Relaxed structures: Fe

In pure Fe, one Fe atom in 32 was replaced by Ti or Pt. All runs used one cell of 32 atoms, in which the atoms and the lattice relaxed.

Ti substituting for Fe in Fe (Im-3m), 1 in 32, spin-polarized, relaxed in PBE (doubtful):
{"group": "Fm-3m", "cell": {"a": 11.365}, "sites": [["Fe", "4b", 0, 0, 0.5], ["Fe", "8c", 0.25, 0.25, 0.25], ["Fe", "24d", 0, 0.25, 0.25], ["Fe", "24e", 0, 0, 0.2503], ["Fe", "32f", 0.1246, 0.1246, 0.3754], ["Fe", "32f", 0.1268, 0.1268, 0.1268], ["Ti", "4a", 0, 0, 0]]}

Pt substituting for Fe in Fe (Im-3m), 1 in 32, spin-polarized, relaxed in PBE:
{"group": "Fm-3m", "cell": {"a": 11.416}, "sites": [["Fe", "4b", 0, 0, 0.5], ["Fe", "8c", 0.25, 0.25, 0.25], ["Fe", "24d", 0, 0.25, 0.25], ["Fe", "24e", 0, 0, 0.251], ["Fe", "32f", 0.1248, 0.1248, 0.3752], ["Fe", "32f", 0.1281, 0.1281, 0.1281], ["Pt", "4a", 0, 0, 0]]}
